Tetragonal Dy4GdGa3 from first principles

The starting structure is that of Dy5Ga3 (I4/mcm), with the Dy on one of its sites replaced by Gd.

VASP relaxed the atoms and the lattice in PBE+U, with PBE PAW potentials (Ga_d, Gd, Dy_3), a 520 eV cutoff, Gaussian smearing of 0.1 eV, U = 6 eV on Gd f and 5×5×5 k-points along the computed cell's own vectors. The spins are collinear and spin–orbit coupling is left out, so no moment has an orbital part. An atom's moment is the part within a sphere round it, so the atoms' moments needn't add up to the cell's. In a test, a search of spin orders like the one below ended with antiparallel spins for three in four known antiferromagnets, and with parallel ones for seven in eight ferromagnets.

Computing times, on virtual CPUs of a shared server
Method | k-points | Work | Runs | Total CPU time
PBE+U (VASP) | 5×5×5 | 1 cell of 16 atoms, relaxed | 4 | 4.3 h
A total includes any relaxation, mostly from another method's geometry, and further runs for band edges, spin states, other properties or references, whose cells and meshes can differ.

The 4f electrons of Dy are frozen in the core, as in Dy³⁺, so no computed moment includes theirs. By Hund's rules the free ion has 10 μB, from spin and orbit together, and a crystal's field can lower that. The PBE+U formation energy is against the pure elements, each relaxed by the same method, and has no fitted corrections. In a test on known compounds, such values lay typically 0.05 eV per atom from measured enthalpies, and over 0.18 in one case of ten. It doesn't show whether the crystal is stable against other compounds.

Net spin moment of the 16-atom cell, without the 4f electrons of Dy: PBE+U gives 15.13 μB
Formation energy: PBE+U gives −0.474 eV/atom
Volume: PBE+U gives 25.94 Å³ per atom

In PBE+U the state given has parallel spins, and no gap or one of under 0.1 eV. Its spins started with sizes of 7 μB on Gd. The crystal was first relaxed from a start with parallel spins, and one other pattern of signs was then tried at that geometry. The first state is the one given. The other had antiparallel spins that cancel, and lay within 1 meV per atom of Gd of it, above or below. So small a difference leaves the true order open. The relaxation kept the symmetry of the atoms and their starting spins. Any distortions of under 0.02 Å were then averaged out.

The crystal is tetragonal (I4/mcm). Its 16-atom cell in extended XYZ format, in Å:
16
Lattice="-3.8068 3.8068 7.16 3.8068 -3.8068 7.16 3.8068 3.8068 -7.16" pbc="T T T"
Ga 0 0 10.74
Ga 0 0 3.58
Ga 2.889 -0.918 7.16
Ga 0.918 2.889 7.16
Ga 2.889 0.918 0
Ga 0.918 4.725 0
Gd 0 0 7.16
Gd 0 0 0
Dy 5.106 1.299 2.121
Dy 2.508 1.299 9.281
Dy 1.299 2.508 2.121
Dy 1.299 2.508 -2.121
Dy 2.508 1.299 5.039
Dy 5.106 1.299 -2.121
Dy -1.299 2.508 5.039
Dy -1.299 2.508 9.281

Spin moments in μB, without the 4f electrons of Dy, in the same order of atoms:
PBE+U: −0.02 −0.02 0.00 0.00 0.00 0.00 7.01 7.01 0.03 0.03 0.03 0.03 0.03 0.03 0.03 0.03